Tetragonal AgAlSi from first principles

This crystal was derived from NaAlSi (P4/nmm) by replacing Na by Ag.

Method
PBEsol: plane-wave DFT (our DFT code), gave the structure
PET-OMAD-S: machine-learned potential, relaxed for itself

Computing times, on virtual CPUs of a shared Intel Xeon (Granite Rapids) server
Method | k-points | One run
PBEsol (our DFT code) | 9×9×5 | 17 s on 1 CPU
r2SCAN (our DFT code) | 9×9×5 | 23 s on 1 CPU
PET-OMAD-S | n/a | under 1 s on 1 CPU
One run is the wall time to compute the 6-atom cell from scratch, at fixed geometry with those k-points, plus any analysis of its bands, orbitals and charges, which differs between methods.

A machine-learned potential finds that this structure, once disturbed, distorts and gains at least 89 meV per atom. PBEsol: This metal's shear constants change too much with the k-mesh or smearing to give. The plasma energy is the unscreened one, from the bands' slopes on the Fermi surface, which was sampled on a fine grid of its own, and not on the k-mesh. It is not the plasmon's energy, which is shifted by transitions between bands. Among metals that have been measured, Drude fits to optical data mostly come within 10% of such values for simple and noble metals. They are up to about 40% lower for transition metals and their compounds, and lower still for strongly correlated ones. The mean over directions is a root mean square. The product ρλ of resistivity and mean free path follows from the Fermi surface alone, which was sampled on a fine grid of its own, and not on the k-mesh. It assumes one mean free path λ for all electrons, and gives neither ρ nor λ by itself. The smaller it is, the less resistivity a thin film's or wire's surfaces add. As a guide to real films it is rough: among metals that have been measured, fits to resistivity against thickness match it for some, and are larger for most, at times tenfold. The mean over directions is a harmonic one, and can be far from the value in any one direction: here the values in the basal plane and along c differ by a factor of up to 2.0.

Properties
Property | Method and value
Formation energy (eV/atom) | PBEsol gives 0.147, PET-OMAD-S gives 0.148
Volume per atom (Å³) | PBEsol gives 16.75, PET-OMAD-S gives 16.78
Drude plasma energy (mean over directions), in eV | PBEsol gives 5.53
Resistivity times mean free path, ρλ (mean over directions), in 10⁻¹⁶ Ω m² | PBEsol gives 14.6

It has no band gap in PBEsol. r2SCAN in our DFT code disagrees on the resistivity times mean free path, ρλ (mean over directions), giving 19.9 × 10⁻¹⁶ Ω m². Local-orbital PBE in the program CP2K has no result, as its relaxation didn't settle in 14 steps.

Stability
At 0 K, PBEsol finds a vibration that is very soft or unstable, though PBE+D3(BJ) in the program VASP finds no imaginary vibration at the zone centre. In PBEsol it is unstable against its elements.

Structure
The crystal is tetragonal (P4/nmm). Its primitive cell in POSCAR format:
AgAlSi
1.0
3.8905 0 0
0 3.8905 0
0 0 6.6402
Ag Al Si
2 2 2
Direct
0.5 0 0.6255
0 0.5 0.3745
0 0 0
0.5 0.5 0
0.5 0 0.2512
0 0.5 0.7488